Relaxed structures: WCrSe4

In WCrSe4, one Se atom in 16 (next to 3 W) was replaced by P, As or Br. All runs used one cell of 24 atoms, in which the atoms and the lattice relaxed.

P substituting for Se (next to 3 W) in WCrSe4 (P-6m2), 1 in 16, relaxed in rev-vdW-DF2 (VASP):
{"group": "P3m1", "cell": {"a": 6.52, "c": 12.644}, "sites": [["Cr", "1a", 0, 0, 0.9971], ["Cr", "3d", 0.0004, 0.5002, 0.9958], ["P", "1a", 0, 0, 0.6274], ["Se", "1a", 0, 0, 0.3677], ["Se", "1c", "2/3", "1/3", 0.119], ["Se", "1c", "2/3", "1/3", 0.8742], ["Se", "3d", 0.0011, 0.5005, 0.6385], ["Se", "3d", 0.1654, 0.3307, 0.8737], ["Se", "3d", 0.1671, 0.3342, 0.1194], ["Se", "3d", 0.5007, 0.0013, 0.3705], ["W", "1c", "2/3", "1/3", 0.5051], ["W", "3d", 0.1643, 0.3286, 0.5053]]}

As substituting for Se (next to 3 W) in WCrSe4 (P-6m2), 1 in 16, relaxed in rev-vdW-DF2 (VASP):
{"group": "P3m1", "cell": {"a": 6.533, "c": 12.644}, "sites": [["As", "1a", 0, 0, 0.6387], ["Cr", "1a", 0, 0, 0.9969], ["Cr", "3d", 0.0002, 0.5001, 0.996], ["Se", "1a", 0, 0, 0.3689], ["Se", "1c", "2/3", "1/3", 0.1191], ["Se", "1c", "2/3", "1/3", 0.8744], ["Se", "3d", 0.0007, 0.5004, 0.637], ["Se", "3d", 0.1657, 0.3314, 0.8741], ["Se", "3d", 0.1669, 0.3339, 0.1194], ["Se", "3d", 0.5007, 0.0015, 0.3691], ["W", "1c", "2/3", "1/3", 0.5039], ["W", "3d", 0.1658, 0.3316, 0.5038]]}

Br substituting for Se (next to 3 W) in WCrSe4 (P-6m2), 1 in 16, spin-polarized, relaxed in rev-vdW-DF2 (VASP):
{"group": "P3m1", "cell": {"a": 6.513, "c": 12.81}, "sites": [["Br", "1a", 0, 0, 0.6402], ["Cr", "1a", 0, 0, 0.9997], ["Cr", "3d", 0.0002, 0.5001, 0.9997], ["Se", "1a", 0, 0, 0.3669], ["Se", "1c", "2/3", "1/3", 0.1205], ["Se", "1c", "2/3", "1/3", 0.8788], ["Se", "3d", 0.0019, 0.501, 0.3657], ["Se", "3d", 0.1666, 0.3333, 0.1206], ["Se", "3d", 0.1666, 0.3333, 0.8788], ["Se", "3d", 0.5004, 0.0008, 0.6337], ["W", "1c", "2/3", "1/3", 0.4996], ["W", "3d", 0.1678, 0.3355, 0.4995]]}
